Relaxed structures: Zn4S3Te

In Zn4S3Te, one Zn atom in 16 (next to 4 S) was replaced by Al, Cd or Hg. All runs used one cell of 32 atoms, in which the atoms and the lattice relaxed.

Al substituting for Zn (next to 4 S) in Zn4S3Te (P-4m2), 1 in 16, relaxed in r2SCAN:
32
Lattice="0 7.9863 0 -7.9506 0 0 3.9753 3.9931 11.0265" pbc="T T T"
Te -7.933 3.993 0.035
Te -3.993 3.993 0.035
Zn -3.946 1.972 1.65
Zn -0.03 1.972 1.65
Zn -3.946 6.015 1.65
Zn -0.03 6.015 1.65
S -5.963 1.944 2.975
S -1.988 1.999 2.964
S -5.963 6.042 2.975
S -1.988 5.987 2.964
Zn -5.963 3.993 4.249
Zn -1.988 3.993 4.24
Al -5.963 7.986 4.2
Zn -1.988 7.986 4.173
S -3.979 3.993 5.517
S 0.004 3.993 5.517
S -4.039 7.986 5.483
S 0.064 7.986 5.483
Zn -3.996 5.963 6.819
Zn 0.021 5.963 6.819
Zn -3.996 10.009 6.819
Zn 0.021 10.009 6.819
S -1.988 6.013 8.049
S -1.988 9.959 8.049
S 1.988 6.001 8.099
S 1.988 9.971 8.099
Zn -1.988 3.993 9.309
Zn 1.988 3.993 9.358
Zn -1.988 7.986 9.36
Zn 1.988 7.986 9.404
Te -3.963 3.993 11.004
Te -0.012 3.993 11.004

Al substituting for Zn (next to 4 S) in Zn4S3Te (P-4m2), 1 in 16, relaxed in PBEsol:
32
Lattice="0 7.9313 0 -7.8932 0 0 3.9466 3.9657 10.9648" pbc="T T T"
Te -7.876 3.966 0.031
Te -3.964 3.966 0.031
Zn -3.918 1.96 1.642
Zn -0.029 1.96 1.642
Zn -3.918 5.971 1.642
Zn -0.029 5.971 1.642
S -5.92 1.951 2.948
S -1.973 1.987 2.945
S -1.973 5.944 2.945
S -5.92 5.98 2.948
Zn -5.92 3.966 4.23
Zn -1.973 3.966 4.215
Al -5.92 7.931 4.169
Zn -1.973 7.931 4.153
S -3.949 3.966 5.488
S 0.002 3.966 5.488
S -3.997 7.931 5.461
S 0.05 7.931 5.461
Zn -3.966 5.924 6.781
Zn 0.019 5.924 6.781
Zn -3.966 9.939 6.781
Zn 0.019 9.939 6.781
S -1.973 5.97 8.01
S -1.973 9.893 8.01
S 1.973 5.959 8.055
S 1.973 9.903 8.055
Zn -1.973 3.966 9.258
Zn 1.973 3.966 9.306
Zn -1.973 7.931 9.305
Zn 1.973 7.931 9.347
Te -3.934 3.966 10.945
Te -0.013 3.966 10.945

Cd substituting for Zn (next to 4 S) in Zn4S3Te (P-4m2), 1 in 16, relaxed in r2SCAN:
32
Lattice="0 7.9595 0 -7.9591 0 0 3.9796 3.9798 11.1027" pbc="T T T"
Te -3.965 7.96 0.022
Te -0.014 7.96 0.022
Zn -3.952 2.023 1.637
Zn -0.028 2.023 1.637
Zn -3.952 5.937 1.637
Zn -0.028 5.937 1.637
S -5.969 2.106 2.867
S -5.969 5.853 2.867
S -1.99 1.994 2.969
S -1.99 5.965 2.969
Zn -5.969 3.98 4.265
Zn -1.99 3.98 4.264
Cd -5.969 7.96 4.258
Zn -1.99 7.96 4.265
S -3.977 3.98 5.552
S -0.003 3.98 5.552
S -3.869 7.96 5.655
S -0.11 7.96 5.655
Zn -3.953 5.941 6.871
Zn -0.026 5.941 6.871
Zn -3.953 9.978 6.871
Zn -0.026 9.978 6.871
S 1.99 5.953 8.117
S 1.99 9.966 8.117
S -1.99 5.941 8.181
S -1.99 9.978 8.181
Zn 1.99 3.98 9.439
Zn -1.99 7.96 9.43
Zn 1.99 7.96 9.373
Zn -1.99 3.98 9.493
Te 0.024 7.96 11.049
Te 3.955 7.96 11.049

Cd substituting for Zn (next to 4 S) in Zn4S3Te (P-4m2), 1 in 16, relaxed in PBEsol:
32
Lattice="0 7.9006 0 -7.9002 0 0 3.9501 3.9503 11.0396" pbc="T T T"
Te -3.935 7.901 0.021
Te -0.015 7.901 0.021
Zn -3.922 2.007 1.63
Zn -0.028 2.007 1.63
Zn -3.922 5.894 1.63
Zn -0.028 5.894 1.63
S -5.925 2.089 2.85
S -5.925 5.812 2.85
S -1.975 1.98 2.952
S -1.975 5.921 2.952
Zn -5.925 3.95 4.242
Zn -1.975 3.95 4.24
Cd -5.925 7.901 4.231
Zn -1.975 7.901 4.239
S -3.948 3.95 5.52
S -0.003 3.95 5.52
S -3.844 7.901 5.62
S -0.106 7.901 5.62
Zn -3.925 5.897 6.832
Zn -0.025 5.897 6.832
Zn -3.925 9.904 6.832
Zn -0.025 9.904 6.832
S -1.975 5.898 8.135
S 1.975 5.909 8.073
S -1.975 9.903 8.135
S 1.975 9.893 8.073
Zn 1.975 7.901 9.317
Zn -1.975 3.95 9.437
Zn 1.975 3.95 9.383
Zn -1.975 7.901 9.376
Te 0.025 7.901 10.987
Te 3.925 7.901 10.987

Hg substituting for Zn (next to 4 S) in Zn4S3Te (P-4m2), 1 in 16, relaxed in r2SCAN:
32
Lattice="0 7.9622 0 -7.9616 0 0 3.9808 3.9811 11.1086" pbc="T T T"
Te -3.966 7.962 0.023
Te -0.015 7.962 0.023
Zn -3.949 2.024 1.635
Zn -0.032 2.024 1.635
Zn -3.949 5.938 1.635
Zn -0.032 5.938 1.635
S -5.971 2.124 2.854
S -5.971 5.839 2.854
S -1.99 1.996 2.971
S -1.99 5.967 2.971
Zn -5.971 3.981 4.273
Zn -1.99 3.981 4.267
Hg -5.971 7.962 4.256
Zn -1.99 7.962 4.264
S -3.978 3.981 5.555
S -0.003 3.981 5.555
S -3.856 7.962 5.67
S -0.125 7.962 5.67
Zn -3.955 5.94 6.878
Zn -0.026 5.94 6.878
Zn -3.955 9.984 6.878
Zn -0.026 9.984 6.878
S 1.99 5.953 8.122
S 1.99 9.971 8.122
S -1.99 5.941 8.188
S -1.99 9.983 8.188
Zn 1.99 3.981 9.445
Zn -1.99 7.962 9.435
Zn 1.99 7.962 9.373
Zn -1.99 3.981 9.502
Te 0.026 7.962 11.051
Te 3.955 7.962 11.051

Hg substituting for Zn (next to 4 S) in Zn4S3Te (P-4m2), 1 in 16, relaxed in PBEsol:
32
Lattice="0 7.9034 0 -7.903 0 0 3.9515 3.9517 11.0458" pbc="T T T"
Te -3.936 7.903 0.023
Te -0.015 7.903 0.023
Zn -3.919 2.008 1.628
Zn -0.032 2.008 1.628
Zn -3.919 5.895 1.628
Zn -0.032 5.895 1.628
S -5.927 2.105 2.838
S -5.927 5.798 2.838
S -1.976 1.981 2.954
S -1.976 5.923 2.954
Zn -5.927 3.952 4.249
Zn -1.976 3.952 4.243
Hg -5.927 7.903 4.229
Zn -1.976 7.903 4.239
S -3.949 3.952 5.523
S -0.003 3.952 5.523
S -3.832 7.903 5.636
S -0.119 7.903 5.636
Zn -3.927 5.896 6.839
Zn -0.024 5.896 6.839
Zn -3.927 9.91 6.839
Zn -0.024 9.91 6.839
S -1.976 5.899 8.143
S 1.976 5.909 8.077
S -1.976 9.908 8.143
S 1.976 9.898 8.077
Zn 1.976 7.903 9.318
Zn -1.976 3.952 9.446
Zn 1.976 3.952 9.39
Zn -1.976 7.903 9.381
Te 0.027 7.903 10.989
Te 3.925 7.903 10.989
